Relaxed structures: Mo2WPt6Cu3

Biaxial strain was applied to Mo2WPt6Cu3 in the (001) plane. Positive strain is tensile. Indices refer to the conventional cell of the ordered crystal (Cmmm). On the tetragonal axes of the simpler crystal in which Mo and W aren't told apart, (001) is of the type {001}. The atoms and the rest of the lattice relaxed, so that the only stress is the imposed one.

Mo2WPt6Cu3 (Cmmm), -2% biaxial strain in the (001) plane, relaxed in r2SCAN:
{"group": "Cmmm", "cell": {"a": 3.837, "b": 11.489, "c": 7.654}, "sites": [["Cu", "2d", 0, 0, 0.5], ["Cu", "4j", 0, 0.3337, 0.5], ["Mo", "4i", 0, 0.3326, 0], ["Pt", "4l", 0, 0.5, 0.2556], ["Pt", "8n", 0, 0.1666, 0.2566], ["W", "2a", 0, 0, 0]]}

Mo2WPt6Cu3 (Cmmm), -2% biaxial strain in the (001) plane, relaxed in PBEsol:
{"group": "Cmmm", "cell": {"a": 3.817, "b": 11.431, "c": 7.617}, "sites": [["Cu", "2d", 0, 0, 0.5], ["Cu", "4j", 0, 0.3337, 0.5], ["Mo", "4i", 0, 0.3325, 0], ["Pt", "4l", 0, 0.5, 0.2553], ["Pt", "8n", 0, 0.1666, 0.2563], ["W", "2a", 0, 0, 0]]}

Mo2WPt6Cu3 (Cmmm), -1% biaxial strain in the (001) plane, relaxed in r2SCAN:
{"group": "Cmmm", "cell": {"a": 3.876, "b": 11.606, "c": 7.569}, "sites": [["Cu", "2d", 0, 0, 0.5], ["Cu", "4j", 0, 0.3337, 0.5], ["Mo", "4i", 0, 0.3325, 0], ["Pt", "4l", 0, 0.5, 0.2557], ["Pt", "8n", 0, 0.1665, 0.2568], ["W", "2a", 0, 0, 0]]}

Mo2WPt6Cu3 (Cmmm), -1% biaxial strain in the (001) plane, relaxed in PBEsol:
{"group": "Cmmm", "cell": {"a": 3.856, "b": 11.547, "c": 7.533}, "sites": [["Cu", "2d", 0, 0, 0.5], ["Cu", "4j", 0, 0.3337, 0.5], ["Mo", "4i", 0, 0.3324, 0], ["Pt", "4l", 0, 0.5, 0.2555], ["Pt", "8n", 0, 0.1666, 0.2565], ["W", "2a", 0, 0, 0]]}

Mo2WPt6Cu3 (Cmmm), +1% biaxial strain in the (001) plane, relaxed in r2SCAN:
{"group": "Cmmm", "cell": {"a": 3.954, "b": 11.841, "c": 7.39}, "sites": [["Cu", "2d", 0, 0, 0.5], ["Cu", "4j", 0, 0.3337, 0.5], ["Mo", "4i", 0, 0.3323, 0], ["Pt", "4l", 0, 0.5, 0.256], ["Pt", "8n", 0, 0.1664, 0.2573], ["W", "2a", 0, 0, 0]]}

Mo2WPt6Cu3 (Cmmm), +1% biaxial strain in the (001) plane, relaxed in PBEsol:
{"group": "Cmmm", "cell": {"a": 3.933, "b": 11.781, "c": 7.358}, "sites": [["Cu", "2d", 0, 0, 0.5], ["Cu", "4j", 0, 0.3337, 0.5], ["Mo", "4i", 0, 0.3322, 0], ["Pt", "4l", 0, 0.5, 0.256], ["Pt", "8n", 0, 0.1665, 0.2571], ["W", "2a", 0, 0, 0]]}

Mo2WPt6Cu3 (Cmmm), +2% biaxial strain in the (001) plane, relaxed in r2SCAN:
{"group": "Cmmm", "cell": {"a": 3.993, "b": 11.958, "c": 7.29}, "sites": [["Cu", "2d", 0, 0, 0.5], ["Cu", "4j", 0, 0.3337, 0.5], ["Mo", "4i", 0, 0.3323, 0], ["Pt", "4l", 0, 0.5, 0.2561], ["Pt", "8n", 0, 0.1664, 0.2574], ["W", "2a", 0, 0, 0]]}

Mo2WPt6Cu3 (Cmmm), +2% biaxial strain in the (001) plane, relaxed in PBEsol:
{"group": "Cmmm", "cell": {"a": 3.972, "b": 11.897, "c": 7.26}, "sites": [["Cu", "2d", 0, 0, 0.5], ["Cu", "4j", 0, 0.3337, 0.5], ["Mo", "4i", 0, 0.3323, 0], ["Pt", "4l", 0, 0.5, 0.2562], ["Pt", "8n", 0, 0.1665, 0.2574], ["W", "2a", 0, 0, 0]]}

Mo2WPt6Cu3 (Cmmm), +2% biaxial strain in the (001) plane, other dimensions held, relaxed in r2SCAN:
{"group": "Cmmm", "cell": {"a": 3.993, "b": 11.958, "c": 7.482}, "sites": [["Cu", "2d", 0, 0, 0.5], ["Cu", "4j", 0, 0.3337, 0.5], ["Mo", "4i", 0, 0.3324, 0], ["Pt", "4l", 0, 0.5, 0.2532], ["Pt", "8n", 0, 0.1664, 0.2546], ["W", "2a", 0, 0, 0]]}

Mo2WPt6Cu3 (Cmmm), +2% biaxial strain in the (001) plane, other dimensions held, relaxed in PBEsol:
{"group": "Cmmm", "cell": {"a": 3.972, "b": 11.897, "c": 7.448}, "sites": [["Cu", "2d", 0, 0, 0.5], ["Cu", "4j", 0, 0.3337, 0.5], ["Mo", "4i", 0, 0.3323, 0], ["Pt", "4l", 0, 0.5, 0.2534], ["Pt", "8n", 0, 0.1664, 0.2546], ["W", "2a", 0, 0, 0]]}
